Relaxed structures: In5AlAs2Sb4

In In5AlAs2Sb4, a fraction x of the As atoms was replaced by N. Every composition used one cell of 12 atoms with 2 of these sites, and the atoms and the lattice relaxed.

In5AlAs2Sb4 (Pm), relaxed in PBE (our DFT code):
{"group": "Pm", "cell": {"a": 7.856, "b": 4.537, "c": 11.113, "beta": 90.09}, "sites": [["Al", "1b", 0.4984, 0.5, 0.9951], ["As", "1a", 0.0047, 0, 0.2579], ["As", "1b", 0.1652, 0.5, 0.5817], ["In", "1a", 0.0027, 0, 0.0166], ["In", "1a", 0.3207, 0, 0.6607], ["In", "1a", 0.6773, 0, 0.3231], ["In", "1b", 0.1577, 0.5, 0.3385], ["In", "1b", 0.8449, 0.5, 0.6667], ["Sb", "1a", 0.3402, 0, 0.9191], ["Sb", "1a", 0.6662, 0, 0.5788], ["Sb", "1b", 0.4957, 0.5, 0.2372], ["Sb", "1b", 0.8264, 0.5, 0.9247]]}

In5AlAs2Sb4 (Pm), relaxed in PBE+D3 (CP2K):
{"group": "Pm", "cell": {"a": 7.813, "b": 4.515, "c": 11.057, "beta": 90.11}, "sites": [["Al", "1b", 0.498, 0.5, 0.9948], ["As", "1a", 0.0053, 0, 0.2583], ["As", "1b", 0.1652, 0.5, 0.5821], ["In", "1a", 0.0031, 0, 0.0168], ["In", "1a", 0.3211, 0, 0.6605], ["In", "1a", 0.6771, 0, 0.3224], ["In", "1b", 0.1578, 0.5, 0.339], ["In", "1b", 0.8443, 0.5, 0.6673], ["Sb", "1a", 0.3401, 0, 0.9186], ["Sb", "1a", 0.6663, 0, 0.5782], ["Sb", "1b", 0.4951, 0.5, 0.237], ["Sb", "1b", 0.8265, 0.5, 0.9251]]}

In5AlAsNSb4 (Pm), relaxed in PBE (our DFT code):
{"group": "Pm", "cell": {"a": 7.676, "b": 4.367, "c": 10.795, "beta": 90.17}, "sites": [["Al", "1b", 0.4995, 0.5, 0.9957], ["As", "1b", 0.1534, 0.5, 0.5651], ["In", "1a", 0.0089, 0, 0.0525], ["In", "1a", 0.3153, 0, 0.6493], ["In", "1a", 0.7219, 0, 0.3124], ["In", "1b", 0.1183, 0.5, 0.3145], ["In", "1b", 0.8499, 0.5, 0.6794], ["N", "1a", 0.0014, 0, 0.257], ["Sb", "1a", 0.3314, 0, 0.917], ["Sb", "1a", 0.6706, 0, 0.5753], ["Sb", "1b", 0.4947, 0.5, 0.2411], ["Sb", "1b", 0.8347, 0.5, 0.9407]]}

In5AlAsNSb4 (Pm), relaxed in PBE+D3 (CP2K):
{"group": "Pm", "cell": {"a": 7.631, "b": 4.348, "c": 10.746, "beta": 90.23}, "sites": [["Al", "1b", 0.4987, 0.5, 0.9958], ["As", "1b", 0.1539, 0.5, 0.5642], ["In", "1a", 0.0106, 0, 0.0524], ["In", "1a", 0.3164, 0, 0.6481], ["In", "1a", 0.72, 0, 0.3122], ["In", "1b", 0.1166, 0.5, 0.314], ["In", "1b", 0.8513, 0.5, 0.6809], ["N", "1a", 0.002, 0, 0.258], ["Sb", "1a", 0.3317, 0, 0.9155], ["Sb", "1a", 0.6721, 0, 0.5754], ["Sb", "1b", 0.4922, 0.5, 0.2417], ["Sb", "1b", 0.8346, 0.5, 0.9418]]}

In5AlN2Sb4 (Pm), relaxed in PBE (our DFT code):
{"group": "Pm", "cell": {"a": 7.497, "b": 4.182, "c": 10.401, "beta": 90.28}, "sites": [["Al", "1b", 0.5029, 0.5, 0.9783], ["In", "1a", 0.0218, 0, 0.0691], ["In", "1a", 0.2651, 0, 0.6233], ["In", "1a", 0.7215, 0, 0.3211], ["In", "1b", 0.1273, 0.5, 0.3488], ["In", "1b", 0.8892, 0.5, 0.662], ["N", "1a", 0.0109, 0, 0.2799], ["N", "1b", 0.1488, 0.5, 0.5618], ["Sb", "1a", 0.3184, 0, 0.9004], ["Sb", "1a", 0.6563, 0, 0.5857], ["Sb", "1b", 0.4901, 0.5, 0.2338], ["Sb", "1b", 0.8478, 0.5, 0.9357]]}

In5AlN2Sb4 (Pm), relaxed in PBE+D3 (CP2K):
{"group": "Pm", "cell": {"a": 7.446, "b": 4.174, "c": 10.36, "beta": 90.31}, "sites": [["Al", "1b", 0.5012, 0.5, 0.9778], ["In", "1a", 0.0226, 0, 0.0691], ["In", "1a", 0.2665, 0, 0.6222], ["In", "1a", 0.7199, 0, 0.32], ["In", "1b", 0.1269, 0.5, 0.3486], ["In", "1b", 0.8894, 0.5, 0.6642], ["N", "1a", 0.0121, 0, 0.2809], ["N", "1b", 0.1501, 0.5, 0.5622], ["Sb", "1a", 0.3183, 0, 0.8988], ["Sb", "1a", 0.6573, 0, 0.5852], ["Sb", "1b", 0.4885, 0.5, 0.2338], ["Sb", "1b", 0.8471, 0.5, 0.9371]]}
